Relaxed structures from a DFT study of interstitial Cl in SnO2 (P42/mnm)

They can include metastable forms and reference structures, such as a clean host or a free molecule. Learned potentials proposed many of the starting structures, and made any amorphous part.

A periodic cell (ClO48Sn24, charge -1), relaxed in DD-RSH-CAM:
73
Lattice="9.5187 0 0 0 9.5187 0 0 0 9.6027" pbc="T T T"
Sn 9.472 0.011 0.01
O 8.052 3.313 0.001
O 6.227 6.203 0
Sn 4.806 9.505 0.008
Cl 2.387 9.512 0.8
O 8.599 0.932 1.615
Sn 2.394 2.425 1.59
Sn 7.12 2.377 1.609
O 5.694 3.848 1.597
O 0.951 3.908 1.618
O 3.808 5.607 1.618
O 8.584 5.67 1.597
Sn 2.369 7.091 1.589
Sn 7.157 7.14 1.609
O 5.677 8.587 1.615
O 4.252 1.269 1.717
O 0.508 8.257 1.714
Sn 4.804 0.044 3.216
O 1.448 1.453 3.181
O 3.253 3.336 3.232
O 8.077 3.317 3.197
Sn 4.755 4.74 3.202
Sn 0.004 4.777 3.202
O 1.505 6.183 3.23
O 6.201 6.2 3.196
O 3.313 8.063 3.182
Sn 9.473 9.476 3.216
O 6.348 1.423 3.262
O 7.932 8.093 3.261
O 3.83 0.93 4.803
O 8.636 0.918 4.827
Sn 2.342 2.365 4.789
Sn 7.196 2.39 4.815
O 0.893 3.841 4.809
O 5.698 3.822 4.789
O 3.866 5.675 4.808
O 8.58 5.695 4.789
Sn 7.082 7.127 4.814
Sn 2.417 7.152 4.789
O 0.929 8.587 4.803
O 5.644 8.6 4.826
Sn 4.747 0.037 6.41
O 1.448 1.45 6.398
O 6.221 1.487 6.393
O 3.298 3.261 6.374
O 8.076 3.317 6.412
Sn 4.771 4.701 6.386
Sn 9.508 4.815 6.387
O 6.202 6.2 6.412
O 1.461 6.256 6.374
O 8.057 8.03 6.392
O 3.311 8.067 6.397
Sn 0.014 9.48 6.411
O 0.955 3.965 7.941
O 3.803 5.549 7.938
O 3.833 0.93 8.019
O 8.562 0.873 7.969
Sn 2.336 2.423 7.985
Sn 7.159 2.374 8
O 5.698 3.821 8.004
O 8.58 5.696 8.004
Sn 2.423 7.093 7.984
Sn 7.12 7.143 8
O 0.926 8.586 8.02
O 5.717 8.645 7.968
O 1.118 1.864 9.487
O 3.649 7.643 9.481
O 6.289 1.429 9.582
O 3.31 3.297 9.585
Sn 0.002 4.74 9.592
Sn 4.757 4.778 9.59
O 1.448 6.221 9.586
O 7.988 8.089 9.582

A periodic cell (ClO48Sn24, net moment 1 μB), relaxed in DD-RSH-CAM:
73
Lattice="9.5187 0 0 0 9.5187 0 0 0 9.6027" pbc="T T T"
O 8.618 0.989 1.587
O 4.038 1.1 1.587
Sn 7.157 2.403 1.588
Sn 2.392 2.459 1.588
O 5.72 3.811 1.588
O 0.955 3.932 1.587
O 3.928 5.542 1.587
O 8.579 5.685 1.587
Sn 2.569 6.935 1.587
Sn 7.134 7.145 1.587
O 0.142 8.189 1.579
O 5.69 8.605 1.587
Cl 1.994 9.215 1.607
Sn 4.823 0.006 3.198
Sn 9.406 0.028 3.216
O 6.293 1.451 3.211
O 1.344 1.623 3.218
O 3.314 3.32 3.205
O 8.079 3.323 3.2
Sn 4.823 4.71 3.218
Sn 0.006 4.787 3.196
O 1.516 6.223 3.177
O 6.228 6.192 3.193
O 3.54 7.88 3.248
O 7.897 8.137 3.251
O 0.939 8.614 4.733
O 3.818 0.92 4.756
O 8.599 0.923 4.838
Sn 2.357 2.401 4.789
Sn 7.175 2.393 4.804
O 5.709 3.819 4.81
O 0.938 3.905 4.808
O 3.851 5.628 4.804
O 8.61 5.724 4.78
Sn 2.434 7.142 4.786
Sn 7.103 7.144 4.808
O 5.689 8.636 4.838
Sn 4.741 0.051 6.389
O 1.462 1.452 6.389
O 6.213 1.499 6.389
O 3.308 3.268 6.39
O 8.085 3.333 6.389
Sn 4.755 4.729 6.389
Sn 0.008 4.817 6.389
O 6.212 6.202 6.389
O 1.473 6.274 6.389
O 8.087 8.04 6.389
O 3.299 8.088 6.389
Sn 0.042 9.48 6.388
O 8.599 0.924 7.938
O 5.686 8.635 7.941
O 3.819 0.921 8.021
Sn 2.356 2.399 7.99
Sn 7.175 2.393 7.974
O 5.708 3.819 7.968
O 0.938 3.904 7.971
O 3.852 5.631 7.975
O 8.61 5.724 7.998
Sn 2.433 7.143 7.992
Sn 7.102 7.144 7.97
O 0.94 8.614 8.044
O 3.53 7.889 9.533
O 7.894 8.138 9.526
Sn 4.821 0.008 9.58
Sn 9.406 0.029 9.56
O 6.293 1.451 9.567
O 1.348 1.614 9.563
O 3.313 3.319 9.572
O 8.079 3.322 9.578
Sn 4.822 4.709 9.56
Sn 0.006 4.787 9.582
O 1.518 6.221 9.6
O 6.227 6.192 9.585

A periodic cell (ClO48Sn24, charge +2, net moment 1 μB), relaxed in HSE06:
73
Lattice="9.5187 0 0 0 9.5187 0 0 0 9.6027" pbc="T T T"
O 1.467 6.234 0.012
O 3.429 7.958 0.036
O 3.919 0.963 1.545
O 0.809 8.492 1.534
Cl 2.363 9.42 1.451
O 8.586 0.923 1.598
Sn 7.155 2.405 1.598
Sn 2.31 2.595 1.566
O 5.708 3.817 1.594
O 0.916 3.995 1.602
O 3.887 5.54 1.598
O 8.587 5.704 1.589
Sn 7.137 7.123 1.589
O 5.701 8.601 1.584
Sn 2.431 6.835 1.673
O 1.387 1.529 3.138
Sn 9.412 0.043 3.24
O 6.229 1.438 3.185
O 3.317 3.286 3.183
O 8.058 3.287 3.205
Sn 4.82 4.719 3.229
Sn 9.452 4.774 3.223
O 6.221 6.218 3.199
O 3.448 7.862 3.219
O 8.04 8.068 3.192
Sn 4.847 9.445 3.236
O 1.418 6.207 3.256
O 3.801 0.871 4.738
O 0.959 8.636 4.735
O 8.575 0.928 4.832
Sn 2.376 2.381 4.782
Sn 7.118 2.369 4.808
O 0.922 3.841 4.782
O 5.686 3.82 4.817
O 3.82 5.632 4.8
O 8.582 5.685 4.808
Sn 2.407 7.139 4.82
Sn 7.14 7.13 4.811
O 5.709 8.598 4.847
Sn 4.72 0.031 6.393
O 1.472 1.445 6.38
O 6.17 1.483 6.401
O 3.315 3.269 6.389
O 8.063 3.32 6.376
Sn 0.011 4.76 6.384
Sn 4.738 4.766 6.4
O 6.211 6.206 6.395
O 1.435 6.254 6.392
O 8.107 8.039 6.388
O 3.287 8.075 6.419
Sn 0.036 9.491 6.379
O 8.555 0.934 7.905
O 5.698 8.584 7.94
Sn 2.36 2.392 7.98
Sn 7.151 2.423 7.958
O 5.683 3.838 7.976
O 0.951 3.905 7.982
O 3.831 5.692 8.021
O 8.607 5.704 7.983
Sn 2.35 7.128 7.987
Sn 7.146 7.126 7.971
O 3.812 0.886 8.054
O 0.95 8.651 8.052
Sn 4.94 0.002 9.534
Sn 9.378 0.096 9.519
O 6.291 1.473 9.578
O 1.262 1.681 9.567
O 3.322 3.301 9.573
O 8.069 3.311 9.585
Sn 4.818 4.727 9.573
Sn 9.48 4.784 9.569
O 6.217 6.223 9.586
O 8.011 8.1 9.581

A periodic cell (ClO48Sn24, net moment 1 μB), relaxed in HSE06:
73
Lattice="9.5187 0 0 0 9.5187 0 0 0 9.6027" pbc="T T T"
O 3.288 3.284 0.001
O 8.03 3.283 -0.001
Cl 2.868 0.226 1.056
O 8.566 0.909 1.608
Sn 7.108 2.364 1.615
Sn 2.324 2.56 1.639
O 5.689 3.848 1.602
O 0.881 3.93 1.611
O 3.8 5.601 1.603
O 8.56 5.685 1.583
Sn 2.368 7.064 1.567
Sn 7.14 7.135 1.591
O 0.75 8.448 1.587
O 5.669 8.613 1.593
O 4.277 1.54 2.007
O 1.423 1.492 3.181
O 8.057 3.316 3.193
Sn 4.754 4.758 3.208
Sn 9.477 4.794 3.208
O 1.451 6.213 3.203
O 6.189 6.23 3.186
O 3.338 8.018 3.177
O 8.013 8.065 3.211
Sn 4.806 9.509 3.237
Sn 9.494 9.504 3.196
O 6.353 1.38 3.26
O 3.158 3.468 3.28
O 3.801 0.912 4.786
O 8.632 0.911 4.82
Sn 2.337 2.374 4.808
Sn 7.184 2.375 4.812
O 0.868 3.827 4.802
O 5.68 3.805 4.78
O 3.861 5.688 4.818
O 8.566 5.681 4.8
Sn 2.401 7.136 4.781
Sn 7.113 7.126 4.801
O 0.944 8.596 4.775
O 5.67 8.584 4.822
Sn 4.714 0.028 6.37
O 1.445 1.438 6.409
O 6.195 1.468 6.384
O 3.295 3.246 6.401
O 8.058 3.301 6.413
Sn 4.762 4.7 6.387
Sn 9.51 4.761 6.388
O 1.427 6.234 6.364
O 6.217 6.174 6.39
O 8.099 8.008 6.381
O 3.292 8.05 6.392
Sn 0.02 9.476 6.4
O 3.792 5.559 7.946
O 5.742 8.572 7.873
O 3.841 0.883 8.001
O 8.537 0.864 7.955
Sn 2.341 2.368 8.012
Sn 7.13 2.357 7.991
O 5.686 3.811 8.008
O 0.937 3.895 7.969
O 8.578 5.661 7.991
Sn 2.377 7.07 7.97
Sn 7.152 7.097 7.969
O 0.962 8.614 8.042
O 1.152 1.729 9.548
O 3.534 7.692 9.495
Sn 4.909 9.377 9.48
Sn 9.462 0.03 9.589
O 6.231 1.407 9.586
Sn 9.477 4.739 9.582
Sn 4.751 4.76 9.585
O 1.413 6.195 9.577
O 6.195 6.226 9.585
O 7.992 8.084 9.572

A periodic cell (ClO48Sn24, net moment 1 μB), relaxed in HSE06:
73
Lattice="9.5187 0 0 0 9.5187 0 0 0 9.6027" pbc="T T T"
Sn 9.444 0.011 0.033
O 1.309 1.63 0.014
O 8.064 3.339 0.017
Sn 9.515 4.758 0.009
O 1.475 6.229 0.007
Cl 2.606 9.031 0.545
O 8.574 0.967 1.626
Sn 2.41 2.436 1.614
Sn 7.118 2.421 1.622
O 0.945 3.907 1.631
O 5.663 3.869 1.601
O 3.786 5.668 1.617
O 8.606 5.704 1.618
Sn 7.14 7.148 1.618
O 5.664 8.611 1.6
O 4.108 1.228 1.655
Sn 2.238 6.989 1.723
O 0.554 8.364 1.708
Sn 4.748 0.038 3.191
Sn 9.449 0.002 3.234
O 1.475 1.418 3.161
O 6.275 1.443 3.234
O 8.041 3.32 3.212
O 3.244 3.361 3.248
Sn 9.477 4.746 3.234
Sn 4.736 4.768 3.212
O 6.191 6.212 3.195
O 3.262 8.057 3.202
O 1.433 6.157 3.33
O 7.939 8.106 3.257
O 3.818 0.935 4.794
O 8.614 0.953 4.838
Sn 2.337 2.36 4.803
Sn 7.141 2.389 4.815
O 0.87 3.799 4.822
O 5.681 3.84 4.79
O 3.848 5.704 4.819
O 8.553 5.681 4.813
Sn 7.079 7.137 4.816
Sn 2.407 7.184 4.833
O 0.911 8.606 4.811
O 5.626 8.603 4.803
Sn 4.754 0.043 6.395
O 1.457 1.437 6.429
O 6.207 1.513 6.401
O 3.291 3.266 6.383
O 8.061 3.333 6.403
Sn 4.755 4.714 6.391
Sn 9.506 4.786 6.402
O 1.446 6.229 6.382
O 6.185 6.218 6.423
O 8.067 8.037 6.385
O 3.292 8.097 6.417
Sn 9.515 9.498 6.422
O 3.76 5.546 7.943
O 5.848 8.741 7.924
O 8.593 0.929 8
O 3.871 0.957 8.022
Sn 2.365 2.404 8.007
Sn 7.174 2.421 7.995
O 5.695 3.841 8.01
O 0.926 3.885 7.992
O 8.61 5.709 8.017
Sn 2.37 7.092 7.966
Sn 7.138 7.145 7.995
O 0.88 8.56 8.026
O 3.919 7.622 9.195
Sn 4.94 0.056 9.564
O 6.31 1.499 9.593
O 3.288 3.333 9.595
Sn 4.744 4.791 9.588
O 6.228 6.209 9.601
O 7.981 8.099 9.6

A periodic cell (ClO48Sn24, charge +2, net moment 1 μB), relaxed in DD-RSH-CAM:
73
Lattice="9.5187 0 0 0 9.5187 0 0 0 9.6027" pbc="T T T"
O 1.483 6.234 0.013
O 3.47 7.934 0.009
Cl 2.386 9.408 1.422
O 3.93 0.924 1.533
O 0.815 8.508 1.532
O 8.59 0.93 1.592
Sn 7.162 2.415 1.602
Sn 2.284 2.574 1.575
O 5.702 3.818 1.596
O 0.898 3.984 1.602
O 3.886 5.556 1.597
O 8.593 5.708 1.59
Sn 7.141 7.124 1.589
O 5.705 8.6 1.577
Sn 2.424 6.845 1.682
Sn 9.427 0.05 3.232
O 6.236 1.436 3.183
O 1.375 1.556 3.167
O 3.301 3.292 3.179
O 8.047 3.296 3.209
Sn 4.814 4.721 3.227
Sn 9.449 4.774 3.226
O 6.225 6.218 3.198
O 3.438 7.863 3.224
O 8.037 8.077 3.193
Sn 4.85 9.445 3.233
O 1.425 6.199 3.254
O 3.814 0.874 4.741
O 0.947 8.631 4.743
O 8.575 0.927 4.827
Sn 2.369 2.382 4.786
Sn 7.114 2.369 4.806
O 0.912 3.847 4.789
O 5.677 3.817 4.813
O 3.827 5.636 4.804
O 8.583 5.688 4.808
Sn 2.406 7.139 4.816
Sn 7.14 7.131 4.809
O 5.701 8.595 4.845
Sn 4.72 0.026 6.395
O 1.473 1.445 6.387
O 6.179 1.478 6.403
O 3.304 3.276 6.395
O 8.053 3.319 6.374
Sn 4.742 4.763 6.399
Sn 9.518 4.755 6.383
O 1.433 6.24 6.374
O 6.216 6.207 6.396
O 8.094 8.042 6.39
O 3.278 8.066 6.422
Sn 0.029 9.499 6.379
O 8.562 0.935 7.916
O 5.697 8.586 7.95
Sn 2.359 2.394 7.985
Sn 7.156 2.428 7.956
O 5.674 3.837 7.98
O 0.938 3.905 7.982
O 3.83 5.695 8.022
O 8.613 5.707 7.984
Sn 2.324 7.101 7.961
Sn 7.145 7.124 7.974
O 0.942 8.634 8.043
O 3.831 0.891 8.055
Sn 4.974 0.036 9.533
Sn 9.389 0.085 9.524
O 6.311 1.491 9.578
O 1.271 1.668 9.557
O 3.306 3.3 9.591
O 8.064 3.321 9.584
Sn 4.811 4.723 9.578
Sn 9.479 4.788 9.571
O 6.22 6.218 9.588
O 8.009 8.098 9.578

A periodic cell (ClO48Sn24, net moment 1 μB), relaxed in DD-RSH-CAM:
73
Lattice="9.5187 0 0 0 9.5187 0 0 0 9.6027" pbc="T T T"
Sn 9.447 0.013 0.035
O 1.333 1.607 0.017
O 3.286 3.325 -0.001
O 8.063 3.338 0.018
Sn 9.516 4.76 0.012
O 1.477 6.235 0.013
O 7.99 8.089 0.003
Cl 2.643 8.975 0.522
O 8.568 0.963 1.625
Sn 2.406 2.432 1.619
Sn 7.119 2.427 1.626
O 0.938 3.905 1.632
O 5.659 3.876 1.603
O 3.781 5.676 1.614
O 8.607 5.701 1.619
Sn 7.135 7.144 1.616
O 5.667 8.62 1.595
O 4.079 1.203 1.667
Sn 2.223 6.995 1.738
O 0.58 8.402 1.713
Sn 4.745 0.04 3.193
Sn 9.444 0.007 3.238
O 1.464 1.435 3.175
O 6.265 1.458 3.233
O 8.039 3.319 3.216
O 3.247 3.357 3.247
Sn 9.474 4.741 3.237
Sn 4.732 4.774 3.211
O 6.187 6.22 3.195
O 3.253 8.052 3.212
O 1.418 6.164 3.333
O 7.951 8.09 3.253
O 3.819 0.928 4.799
O 8.602 0.946 4.839
Sn 2.342 2.362 4.808
Sn 7.135 2.393 4.816
O 0.873 3.807 4.824
O 5.679 3.852 4.791
O 3.839 5.699 4.818
O 8.55 5.672 4.817
Sn 7.082 7.137 4.817
Sn 2.398 7.183 4.837
O 0.905 8.613 4.816
O 5.634 8.612 4.8
Sn 4.758 0.04 6.396
O 1.456 1.444 6.432
O 6.205 1.519 6.399
O 3.291 3.264 6.385
O 8.059 3.328 6.404
Sn 4.754 4.719 6.39
Sn 9.503 4.777 6.405
O 1.438 6.228 6.381
O 6.182 6.23 6.426
O 8.07 8.034 6.384
O 3.288 8.088 6.412
Sn 9.514 9.503 6.425
O 3.749 5.525 7.941
O 5.868 8.758 7.923
O 8.591 0.93 8.006
O 3.884 0.958 8.018
Sn 2.369 2.405 8.011
Sn 7.171 2.424 7.992
O 5.695 3.848 8.009
O 0.92 3.881 7.997
O 8.61 5.703 8.017
Sn 2.362 7.083 7.959
Sn 7.145 7.148 7.994
O 0.872 8.561 8.021
O 3.97 7.611 9.105
Sn 4.956 0.066 9.558
O 6.306 1.517 9.597
Sn 4.739 4.789 9.588
O 6.226 6.213 9.598
